Computed properties of ScTi4Mg5 (P4/mmm)

This crystal was built from ScTi4In5 (P4/mmm) by replacing In by Mg.

PBEsol: plane-wave DFT (VASP), gave the structure
PET-OMat-S: machine-learned potential, relaxed for itself
r2SCAN: meta-GGA DFT (GPAW), at the PBEsol geometry
MS0: meta-GGA DFT (VASP), at the PBEsol geometry

Computing times, on virtual CPUs of a shared Intel Xeon server
Method | k-points | One run
PBEsol (VASP) | 10×10×2 | not given
r2SCAN (GPAW) | 10×10×2 | 7 min on 8 CPUs
MS0 (VASP) | 10×10×2 | not given
PET-OMat-S | n/a | under 1 s on 1 CPU
One run is the wall time to compute the 10-atom cell from scratch, at fixed geometry with those k-points, plus any analysis of its bands, orbitals and charges, which differs between methods.

MS0 is the first meta-GGA “made simple”. The density of states is a broadened average over interpolated bands, and can be 20% or more from the value at the Fermi level itself. Bulk ScTi4Mg5 was computed with parallel spins. At its relaxed geometry under PBEsol, one antiparallel start ends about 25 meV per magnetic atom higher, and no other order was tried.

The crystal is tetragonal (P4/mmm). Its primitive cell in POSCAR format:
ScTi4Mg5
1.0
2.9416 0 0
0 2.9416 0
0 0 22.4887
Sc Ti Mg
1 4 5
Direct
0 0 0
0 0 0.2064
0 0 0.7936
0 0 0.4021
0 0 0.5979
0.5 0.5 0.5
0.5 0.5 0.1085
0.5 0.5 0.8915
0.5 0.5 0.3043
0.5 0.5 0.6957

At 0 K, PET-OMat-S finds it unstable, with imaginary vibration in a supercell of 40 atoms (down to 38i cm⁻¹). In PBEsol it is unstable against its elements.

Property | Method and value
Formation energy (eV/atom) | PBEsol gives 0.200, PET-OMat-S gives 0.168
Spin moment per atom (μB) | PBEsol gives 0.32, r2SCAN gives 0.45, MS0 gives 0.49
Volume per atom (Å³) | PBEsol gives 19.46, PET-OMat-S gives 20.00
Bulk modulus (GPa) | PET-OMat-S gives 62
Density of states at E_F (states/eV per atom) | PBEsol gives 1.11, r2SCAN gives 0.77, MS0 gives 0.74

It has no band gap in PBEsol, and the states at the Fermi level are mainly Ti d.